Computed properties of W2Ru3PtNi2 (Fmmm)

W2Ru3PtNi2 was built from WRu2Ni (P4/mmm) by replacing 25% of the Ru by Pt in an ordered pattern.

Method
Our DFT code relaxed the cell in r2SCAN, with our DFT code's soft PAW datasets, plane waves to 500 eV, Gaussian smearing of 0.1 eV. A copy was also relaxed with PBEsol (our DFT code) and the machine-learned potential PET-OMat-S.

Computing times, on virtual CPUs of a shared AMD EPYC server
Method | k-points | One run
r2SCAN (our DFT code) | 10×10×10 | 2.2 min on 1 CPU
PBEsol (our DFT code) | 10×10×10 | 75 s on 1 CPU
r2SCAN-L (VASP) | 10×10×10 | not given
PET-OMat-S | n/a | under 1 s on 1 CPU
One run is the wall time to compute the 8-atom cell from scratch, at fixed geometry with those k-points, plus any analysis of its bands, orbitals and charges, which differs between methods.

The properties listed below are for a state with no moment on Ni. The density of states is a broadened average over interpolated bands, and can be 20% or more from the value at the Fermi level itself.

Structure
The crystal is orthorhombic (Fmmm). Its primitive cell in extended XYZ format, in Å:
8
Lattice="3.6685 3.7899 0 3.6685 0 3.8869 3.6685 -3.7899 0" pbc="T T T"
Ni 3.669 -1.895 1.943
Ni 3.669 1.895 1.943
Pt 1.834 0 1.943
Ru 5.503 0 1.943
Ru 1.834 1.895 0
Ru 1.834 -1.895 0
W 0 0 0
W 3.669 0 0

Stability
At 0 K, r2SCAN finds no imaginary vibration at the zone centre. Its r2SCAN energy of mixing from WRu2Ni and WPt2Ni in the P4/mmm structure is −23 meV/atom.

Properties
Property | Method and value
Formation energy (eV/atom) | r2SCAN gives −0.046, PBEsol gives −0.072, PET-OMat-S gives −0.057
Volume per atom (Å³) | r2SCAN gives 13.51, PBEsol gives 13.35, PET-OMat-S gives 13.79
Bulk modulus (GPa) | PBEsol gives 313, PET-OMat-S gives 272
Density of states within 0.4 eV of E_F (states/eV per atom) | r2SCAN gives 0.74, PBEsol gives 0.79
Shear modulus (GPa) | PBEsol gives 151, PET-OMat-S gives 132
Debye temperature from elasticity (K) | PBEsol gives 439, PET-OMat-S gives 414

It has no band gap in r2SCAN, and the states at the Fermi level are mainly Ru d and Ni d.